CdGa2S4 (Cccm)

This crystal was derived from CaGa2S4 (Cccm) by replacing Ca by Cd.

GPAW relaxed the cell in PBEsol, with GPAW's PBE PAW data sets, plane waves to 550 eV, Gaussian smearing of 0.02 eV. A copy was also relaxed with the machine-learned potential PET-OMat-S.

Computing times, on virtual CPUs of a shared server
Method | k-points | One run
PBEsol (GPAW) | 5×5×3 | 3.4 min on 2 CPUs
PET-OMat-S | n/a | under 1 s on 1 CPU
One run is the wall time to compute the 14-atom cell from scratch, at fixed geometry with those k-points, plus any analysis of its bands, orbitals and charges, which differs between methods.

A machine-learned potential finds that this structure, once disturbed, distorts and gains at least 90 meV per atom. The formation energy's elemental references include the S8 molecule.

The crystal is orthorhombic (Cccm). Its primitive cell in extended XYZ format, in Å:
14
Lattice="3.0096 0 4.9223 3.0096 0 -4.9223 0 9.719 0" pbc="T T T"
S 1.683 4.86 0.726
S 4.337 4.86 -0.726
S 4.337 0 0.726
S 1.683 0 -0.726
S 1.505 7.971 2.461
S 1.505 6.607 -2.461
S 1.505 1.748 2.461
S 1.505 3.112 -2.461
Cd 3.01 7.289 0
Cd 3.01 2.43 0
Ga 3.023 4.86 2.659
Ga 2.997 4.86 -2.659
Ga 2.997 0 2.659
Ga 3.023 0 -2.659

Cd has 8 S at 2.86 to 2.96 Å; Ga has 4 S at 2.29 to 2.35 Å.

At 0 K, PET-OMat-S finds it unstable, with imaginary vibration at the zone centre (down to 61i cm⁻¹).

Band gap (eV): PBEsol gives 0.76
Formation energy (eV/atom): PBEsol gives −0.564, PET-OMat-S gives −0.535
Volume per atom (Å³): PBEsol gives 20.57, PET-OMat-S gives 21.88
Harmonic-mean electron mass (m_e): PBEsol gives 0.133

In PBEsol the gap is indirect; the valence edge is mainly S p; the conduction edge is mainly Cd s and S s.

A sample of this composition has been made, with a cell that fits I-4 (Errandonea et al., 2008).